Relaxed structures from a DFT study of Li on Y's site in Y2O3 (Ia-3)

They can include metastable forms and reference structures, such as a clean host or a free molecule. Learned potentials proposed many of the starting structures, and made any amorphous part.

A periodic cell (LiO48Y31, charge -2), relaxed in DD-RSH-CAM:
80
Lattice="0 0 -10.6087 0 10.6087 0 10.6087 0 0" pbc="T T T"
Y 0.008 5.299 -10.605
Y 7.979 7.62 -10.589
Y 2.623 8.326 -10.606
O 3.829 1.38 -9.556
O 6.784 3.912 -9.57
O 1.49 6.671 -9.57
O 9.011 9.128 -9.442
O 1.065 3.825 -9.215
O 6.351 6.768 -9.222
O 4.295 9.123 -9.221
O 6.666 1.025 -9.133
O 9.439 1.625 -9.121
O 3.931 4.258 -9.118
O 9.23 6.303 -9.132
O 1.444 9.498 -9.083
Y 5.316 2.636 -8.324
Y 10.601 8.014 -8.349
Y 8.353 0.013 -8.015
Y 2.298 5.308 -7.963
Y 7.616 5.284 -7.97
Y 2.985 10.592 -7.983
Y 10.595 2.639 -7.616
Y 5.327 7.964 -7.609
O 1.395 1.049 -6.784
O 9.227 4.265 -6.767
O 3.934 6.349 -6.789
O 6.698 9.565 -6.782
O 4.267 1.485 -6.687
O 6.359 3.811 -6.684
O 1.053 6.788 -6.691
O 9.591 9.132 -6.663
O 6.8 6.68 -6.353
O 3.831 9.218 -6.356
O 9.145 1.389 -6.294
O 1.5 3.933 -6.338
Y 0.005 0.002 -5.298
Y 2.651 2.289 -5.305
Y 7.979 3 -5.285
Y 0.006 5.31 -5.3
Y 5.315 5.301 -5.306
Y 2.648 7.607 -5.312
Y 7.976 8.318 -5.312
Y 5.309 10.605 -5.31
O 6.776 1.386 -4.267
O 3.828 3.921 -4.26
O 9.127 6.686 -4.258
O 1.485 9.219 -4.283
O 1.053 1.48 -3.937
O 9.579 3.832 -3.914
O 4.264 6.783 -3.927
O 6.348 9.111 -3.936
O 3.924 1.04 -3.831
O 6.692 4.255 -3.816
O 1.394 6.353 -3.822
O 9.227 9.551 -3.824
Y 5.299 2.635 -3.001
Y 0.018 7.98 -2.975
Y 7.623 0.015 -2.639
Y 3.007 5.308 -2.641
Y 8.329 5.3 -2.64
Y 2.284 10.601 -2.606
Y 0.011 2.595 -2.266
Y 5.313 7.957 -2.296
O 9.127 1.177 -1.63
O 1.4 4.285 -1.47
O 6.687 6.337 -1.491
O 3.949 9.559 -1.485
O 6.302 1.464 -1.391
O 4.261 3.822 -1.388
O 9.566 6.785 -1.383
O 1.138 9.053 -1.432
O 1.573 1.422 -1.116
O 6.788 9.212 -1.057
O 9.139 3.948 -1.031
O 3.835 6.682 -1.048
Li 0.328 10.483 -0.053
Y 8.02 2.261 -0.014
Y 2.637 2.975 -0.011
Y 5.311 5.293 -0.001
Y 5.312 10.603 -0.003

A periodic cell (LiO48Y31, charge -1, net moment 1 μB), relaxed in DD-RSH-CAM:
80
Lattice="0 0 -10.6087 0 10.6087 0 10.6087 0 0" pbc="T T T"
Y 7.969 7.614 -10.595
O 6.781 3.91 -9.571
O 3.837 1.388 -9.548
O 1.47 6.719 -9.548
O 9.041 9.107 -9.426
O 1.07 3.833 -9.223
O 6.342 6.778 -9.224
O 4.194 9.117 -9.214
O 6.665 1.013 -9.136
O 9.43 1.625 -9.117
O 3.936 4.264 -9.121
O 9.213 6.27 -9.13
O 1.451 9.429 -8.925
Y 5.332 2.653 -8.332
Y 10.492 7.874 -8.283
Y 8.348 0.005 -8.007
Y 2.307 5.306 -7.959
Y 7.599 5.273 -7.959
Y 3.102 0.06 -7.893
Y 10.599 2.647 -7.616
Y 5.326 7.96 -7.605
O 1.418 1.038 -6.814
O 9.229 4.267 -6.769
O 3.934 6.358 -6.789
O 6.699 9.561 -6.777
O 4.295 1.491 -6.676
O 6.362 3.806 -6.689
O 1.045 6.767 -6.677
O 9.58 9.109 -6.657
O 6.797 6.679 -6.354
O 9.161 1.38 -6.301
O 1.512 3.928 -6.341
O 3.855 9.231 -6.33
Y 2.658 2.302 -5.295
Y 7.985 2.995 -5.29
Y 0.012 5.293 -5.289
Y 5.318 5.297 -5.304
Y 2.655 7.6 -5.303
Y 7.976 8.309 -5.302
Y 0.016 10.601 -5.305
Y 5.345 10.603 -5.281
O 3.829 3.919 -4.258
O 9.132 6.679 -4.255
O 1.492 9.212 -4.283
O 6.804 1.382 -4.246
O 1.06 1.483 -3.953
O 9.576 3.824 -3.915
O 4.276 6.784 -3.925
O 6.37 9.115 -3.919
O 3.941 1.048 -3.826
O 6.697 4.253 -3.817
O 1.402 6.349 -3.817
O 9.24 9.552 -3.816
Y 5.313 2.64 -2.997
Y 0.02 7.968 -2.988
Y 3.015 5.299 -2.655
Y 2.301 -0.001 -2.638
Y 7.64 0.011 -2.631
Y 8.326 5.299 -2.646
Y 0.023 2.62 -2.291
Y 5.329 7.955 -2.306
O 9.205 1.111 -1.567
O 1.403 4.29 -1.477
O 6.686 6.339 -1.493
O 3.949 9.546 -1.494
O 6.324 1.456 -1.386
O 4.268 3.822 -1.387
O 9.566 6.785 -1.379
O 1.116 9.089 -1.427
O 1.572 1.436 -1.152
O 3.82 6.69 -1.054
O 9.144 3.931 -1.043
O 6.798 9.214 -1.044
Li 0.002 0.074 -0.53
Y 2.64 8.291 -0.085
Y 8.017 2.268 -0.002
Y 2.64 2.983 -0.017
Y 0.012 5.288 -0.014
Y 5.313 5.293 -0.001
Y 5.315 10.601 -0.007

A periodic cell (LiO48Y31, charge +3, net moment 1 μB), relaxed in DD-RSH-CAM:
80
Lattice="0 0 -10.6087 0 10.6087 0 10.6087 0 0" pbc="T T T"
Y 5.349 0.017 -10.602
Y 0.02 5.295 -10.594
Y 8.018 2.299 -10.522
Y 2.696 3.034 -10.521
Y 2.843 8.228 -10.415
Li 0.031 0.014 -9.774
O 3.801 1.361 -9.616
O 6.838 3.889 -9.562
O 1.529 6.637 -9.557
O 9.003 9.259 -9.514
O 1.059 3.816 -9.224
O 9.242 6.428 -9.156
O 6.346 6.746 -9.243
O 4.349 9.119 -9.198
O 6.666 1.044 -9.115
O 9.504 1.453 -9.135
O 3.926 4.222 -9.14
O 1.441 9.447 -9.139
Y 5.32 2.64 -8.293
Y 0.108 7.91 -8.272
Y 7.629 5.298 -7.961
Y 2.997 10.596 -7.956
Y 2.339 5.273 -7.935
Y 8.257 0.094 -7.841
Y 0.01 2.626 -7.62
Y 5.333 7.925 -7.582
O 1.391 1.012 -6.79
O 9.24 4.235 -6.823
O 3.933 6.336 -6.773
O 9.566 9.138 -6.751
O 6.677 9.552 -6.763
O 4.266 1.468 -6.707
O 6.363 3.809 -6.7
O 1.081 6.785 -6.689
O 1.507 3.908 -6.363
O 6.801 6.669 -6.361
O 9.154 1.379 -6.273
O 3.8 9.209 -6.335
Y 0.014 5.268 -5.374
Y 7.939 8.295 -5.358
Y 0.009 0.001 -5.311
Y 2.69 2.325 -5.349
Y 7.949 2.996 -5.322
Y 5.318 5.279 -5.308
Y 2.69 7.574 -5.284
Y 5.304 10.594 -5.327
O 6.8 1.349 -4.266
O 9.122 6.661 -4.306
O 3.861 3.889 -4.245
O 1.486 9.179 -4.077
O 9.559 3.849 -3.968
O 1.106 1.507 -3.94
O 4.259 6.755 -3.907
O 6.34 9.106 -3.914
O 9.221 9.513 -3.857
O 3.951 1.034 -3.813
O 6.706 4.233 -3.823
O 1.372 6.287 -3.833
Y 10.502 7.815 -3.151
Y 5.368 2.64 -2.991
Y 2.391 0.051 -2.79
Y 3.035 5.261 -2.656
Y 8.283 5.271 -2.68
Y 7.579 10.511 -2.724
Y 0.04 2.815 -2.438
Y 5.267 7.919 -2.304
O 9.54 0.967 -1.557
O 1.428 4.176 -1.475
O 6.699 6.325 -1.504
O 6.528 1.442 -1.391
O 4.272 3.752 -1.366
O 9.623 6.82 -1.411
O 3.742 9.506 -1.439
O 0.085 0.269 -1.163
O 1.173 1.168 -1.109
O 9.152 3.889 -1.1
O 6.761 9.19 -1.061
O 3.855 6.64 -1.021
Y 7.896 7.529 -0.053
Y 5.34 5.245 -0.013

A periodic cell (LiO48Y31, charge -1, net moment 1 μB), relaxed in HSE06:
80
Lattice="0 0 -10.6087 0 10.6087 0 10.6087 0 0" pbc="T T T"
Y 0.006 5.297 -10.59
Y 5.306 5.294 -10.605
Y 7.973 7.61 -10.591
Y 2.638 8.31 -10.606
Y 7.982 2.32 -10.525
O 3.818 1.371 -9.576
O 6.795 3.914 -9.56
O 1.493 6.664 -9.582
O 8.986 9.126 -9.43
O 1.065 3.809 -9.224
O 6.349 6.769 -9.224
O 4.31 9.12 -9.235
O 6.655 1.041 -9.115
O 9.441 1.627 -9.13
O 3.929 4.25 -9.113
O 9.233 6.292 -9.128
O 1.441 9.504 -9.089
Y 5.297 2.64 -8.297
Y 10.602 8.009 -8.345
Y 8.341 0.012 -7.995
Y 2.302 5.311 -7.961
Y 7.621 5.29 -7.954
Y 2.984 10.587 -7.982
Y 10.606 2.642 -7.609
Y 5.329 7.963 -7.614
O 1.395 1.042 -6.789
O 9.232 4.264 -6.776
O 3.94 6.346 -6.8
O 6.697 9.567 -6.791
O 4.26 1.491 -6.688
O 6.356 3.802 -6.68
O 1.05 6.803 -6.695
O 9.601 9.126 -6.652
O 6.816 6.679 -6.351
O 3.817 9.22 -6.361
O 9.148 1.384 -6.291
O 1.514 3.939 -6.336
Y 0.013 0.006 -5.293
Y 2.661 2.299 -5.307
Y 7.981 2.993 -5.295
Y 0.008 5.325 -5.315
Y 5.318 5.302 -5.309
Y 2.647 7.61 -5.316
Y 7.982 8.303 -5.326
Y 5.293 10.606 -5.336
O 6.781 1.363 -4.28
O 3.831 3.922 -4.26
O 9.122 6.69 -4.26
O 1.493 9.224 -4.269
O 1.065 1.507 -3.934
O 9.594 3.833 -3.928
O 4.268 6.791 -3.932
O 6.338 9.098 -3.945
O 3.935 1.034 -3.815
O 6.696 4.248 -3.813
O 1.394 6.347 -3.811
O 9.224 9.566 -3.782
Y 5.313 2.638 -3.007
Y 0.023 7.97 -2.962
Y 3.024 5.31 -2.656
Y 8.32 5.302 -2.655
Y 7.54 10.542 -2.709
Y 2.289 10.601 -2.613
Y 0.101 2.71 -2.323
Y 5.302 7.936 -2.296
O 9.161 1.168 -1.666
O 1.412 4.294 -1.488
O 6.678 6.317 -1.5
O 3.956 9.57 -1.494
O 6.42 1.481 -1.398
O 4.275 3.792 -1.379
O 9.57 6.771 -1.376
O 1.126 9.068 -1.405
O 1.498 1.407 -1.095
O 9.138 3.892 -1.064
O 6.791 9.204 -1.071
O 3.831 6.674 -1.046
Y 2.642 2.969 -0.002
Li 0.508 10.469 -0.011
Y 5.324 10.597 0.001

A periodic cell (LiO48Y31, charge -1, net moment 1 μB), relaxed in HSE06:
80
Lattice="0 0 -10.6087 0 10.6087 0 10.6087 0 0" pbc="T T T"
Y 5.296 0.024 -10.607
Y 7.957 7.649 -10.596
Li 10.096 0.18 -10.473
Y 2.712 8.292 -10.503
O 3.803 1.391 -9.554
O 6.783 3.934 -9.557
O 1.49 6.66 -9.577
O 9.062 9.23 -9.534
O 9.457 1.558 -9.18
O 1.034 3.819 -9.229
O 6.338 6.799 -9.224
O 4.324 9.133 -9.21
O 6.649 1.043 -9.119
O 3.924 4.278 -9.107
O 9.213 6.346 -9.141
O 1.484 9.437 -9.044
Y 5.292 2.656 -8.309
Y 10.599 8.015 -8.343
Y 8.311 0.006 -7.993
Y 2.285 5.31 -7.963
Y 7.607 5.312 -7.966
Y 2.978 10.604 -7.968
Y 10.586 2.626 -7.639
Y 5.313 7.965 -7.595
O 1.374 1.04 -6.796
O 9.216 4.25 -6.806
O 3.915 6.357 -6.789
O 6.676 9.574 -6.781
O 4.252 1.509 -6.674
O 6.342 3.82 -6.681
O 1.024 6.793 -6.688
O 9.566 9.126 -6.674
O 1.486 3.925 -6.36
O 9.12 1.376 -6.316
O 6.783 6.687 -6.345
O 3.805 9.233 -6.331
Y 5.299 0.012 -5.306
Y 10.597 0.007 -5.305
Y 2.631 2.314 -5.315
Y 7.96 2.999 -5.298
Y 5.294 5.305 -5.303
Y 10.599 5.275 -5.327
Y 2.63 7.609 -5.312
Y 7.939 8.322 -5.322
O 6.782 1.39 -4.256
O 3.8 3.932 -4.264
O 9.092 6.668 -4.285
O 1.476 9.212 -4.191
O 1.025 1.493 -3.955
O 9.556 3.809 -3.92
O 4.24 6.798 -3.924
O 6.33 9.121 -3.931
O 3.914 1.057 -3.82
O 6.673 4.264 -3.811
O 1.36 6.33 -3.84
O 9.206 9.551 -3.826
Y 10.539 7.9 -3.081
Y 5.29 2.662 -3
Y 7.617 0.021 -2.627
Y 2.318 0.085 -2.637
Y 2.984 5.308 -2.64
Y 8.297 5.287 -2.647
Y 10.605 2.602 -2.261
Y 5.294 7.962 -2.3
O 9.178 1.084 -1.497
O 1.366 4.304 -1.481
O 6.681 6.353 -1.499
O 1.161 8.954 -1.452
O 3.885 9.552 -1.475
O 6.306 1.494 -1.388
O 4.259 3.832 -1.386
O 9.557 6.824 -1.399
O 1.612 1.479 -1.178
O 6.764 9.239 -1.056
O 9.106 3.944 -1.036
O 3.825 6.682 -1.035
Y 7.962 2.299 -0.002
Y 2.634 2.998 -0.015
Y 5.307 5.304 -0.001
Y 10.603 5.311 -0.003

A periodic cell (LiO48Y31, charge -1, net moment 1 μB), relaxed in DD-RSH-CAM:
80
Lattice="0 0 -10.6087 0 10.6087 0 10.6087 0 0" pbc="T T T"
Y 0.004 5.295 -10.604
Y 7.975 7.611 -10.59
Y 2.651 8.301 -10.606
O 3.85 1.374 -9.552
O 6.774 3.924 -9.579
O 1.494 6.663 -9.565
O 8.979 9.122 -9.398
O 9.436 1.676 -9.158
O 1.051 3.791 -9.198
O 6.351 6.768 -9.217
O 4.303 9.122 -9.216
O 6.729 1.063 -9.148
O 3.926 4.251 -9.118
O 9.237 6.304 -9.132
O 1.446 9.509 -9.111
Y 5.318 2.644 -8.312
Y 0.001 8.008 -8.347
Y 2.312 5.319 -7.962
Y 7.62 5.296 -7.969
Y 8.28 10.526 -7.953
Y 2.996 10.59 -7.981
Y 5.317 7.946 -7.604
Y 0.074 2.716 -7.506
O 1.406 1.064 -6.776
O 9.248 4.277 -6.759
O 3.933 6.345 -6.79
O 6.694 9.546 -6.778
O 4.279 1.48 -6.684
O 6.37 3.817 -6.689
O 1.059 6.791 -6.689
O 9.575 9.122 -6.649
O 9.145 1.402 -6.407
O 3.832 9.216 -6.356
O 1.51 3.939 -6.319
O 6.802 6.677 -6.35
Y 2.677 2.28 -5.287
Y 7.973 3.002 -5.297
Y 0.007 5.337 -5.278
Y 5.316 5.302 -5.304
Y 2.652 7.608 -5.309
Y 7.972 8.295 -5.286
Y 0.01 10.602 -5.302
Y 5.306 10.597 -5.302
O 6.792 1.378 -4.277
O 3.828 3.92 -4.259
O 1.48 9.226 -4.295
O 9.133 6.691 -4.247
O 1.051 1.476 -3.933
O 9.578 3.827 -3.92
O 4.266 6.78 -3.927
O 6.354 9.106 -3.933
O 3.932 1.039 -3.834
O 6.699 4.251 -3.822
O 1.397 6.359 -3.813
O 9.233 9.563 -3.819
Y 5.295 2.646 -3.024
Y 0.028 7.98 -2.97
Y 7.624 0.001 -2.647
Y 3.006 5.304 -2.639
Y 8.327 5.309 -2.646
Y 2.304 10.593 -2.622
Y 0.008 2.595 -2.266
Y 5.318 7.95 -2.3
O 9.099 1.201 -1.596
O 1.4 4.263 -1.461
O 6.688 6.335 -1.49
O 3.963 9.56 -1.478
O 6.278 1.469 -1.409
O 4.267 3.814 -1.389
O 9.574 6.788 -1.378
O 1.178 9.038 -1.443
O 1.559 1.385 -1.095
O 3.838 6.676 -1.053
O 6.798 9.215 -1.056
O 9.12 3.953 -1.039
Li 0.548 10.411 -0.154
Y 7.881 2.324 -0.132
Y 2.647 2.966 -0.01
Y 5.3 5.305 0
Y 5.315 10.585 0

A periodic cell (LiO48Y31, charge +1, atomic moments summing to 0.9 μB), relaxed in r2SCAN:
80
Lattice="0 0 -10.6087 0 10.6087 0 10.6087 0 0" pbc="T T T"
Y 7.972 7.641 -10.6
Y 2.703 3.03 -10.544
Y 2.764 8.291 -10.487
Li 9.989 0.121 -10.439
O 3.776 1.355 -9.586
O 6.784 3.922 -9.569
O 1.503 6.666 -9.607
O 9.06 9.216 -9.526
O 9.456 1.55 -9.196
O 1.06 3.807 -9.234
O 9.24 6.316 -9.151
O 6.354 6.793 -9.233
O 4.307 9.092 -9.214
O 6.64 1.023 -9.123
O 3.92 4.254 -9.128
O 1.474 9.448 -9.09
Y 5.317 2.643 -8.304
Y 10.588 7.988 -8.348
Y 8.314 0.004 -7.987
Y 2.294 5.312 -7.962
Y 7.625 5.286 -7.976
Y 2.987 10.603 -7.943
Y 10.593 2.606 -7.656
Y 5.326 7.931 -7.597
O 1.382 1.018 -6.776
O 9.234 4.231 -6.817
O 3.925 6.334 -6.799
O 6.688 9.552 -6.811
O 4.26 1.494 -6.697
O 6.347 3.795 -6.692
O 1.037 6.79 -6.692
O 9.589 9.113 -6.668
O 1.503 3.913 -6.368
O 6.806 6.663 -6.351
O 9.143 1.358 -6.307
O 3.801 9.223 -6.319
Y 0.008 5.252 -5.358
Y 5.349 0.003 -5.345
Y 2.662 2.327 -5.336
Y 7.958 2.978 -5.326
Y 5.309 5.287 -5.312
Y 2.659 7.575 -5.312
Y 7.934 8.307 -5.341
Y 10.593 10.605 -5.304
O 6.81 1.374 -4.267
O 3.823 3.911 -4.261
O 9.111 6.658 -4.296
O 1.494 9.164 -4.111
O 3.975 1.05 -3.852
O 1.093 1.472 -3.888
O 9.559 3.792 -3.935
O 4.245 6.761 -3.925
O 6.329 9.1 -3.947
O 6.697 4.26 -3.819
O 1.356 6.291 -3.819
O 9.221 9.531 -3.822
Y 10.5 7.846 -3.134
Y 5.337 2.659 -3.002
Y 2.456 0.003 -2.807
Y 8.283 5.287 -2.661
Y 2.989 5.259 -2.649
Y 7.616 10.603 -2.641
Y 10.512 2.621 -2.34
Y 5.306 7.927 -2.325
O 9.17 1.098 -1.527
O 1.391 4.098 -1.494
O 6.704 6.345 -1.508
O 3.842 9.5 -1.488
O 6.306 1.468 -1.389
O 4.272 3.798 -1.372
O 9.66 6.862 -1.389
O 9.098 3.959 -1.062
O 6.761 9.216 -1.06
O 1.549 1.166 -1.015
O 3.809 6.659 -1.038
O 1.081 10.474 -0.778
Y 5.322 0.002 -0.005
Y 7.956 2.302 -0.004
Y 0.008 5.275 -0.004
Y 5.333 5.303 -0.009
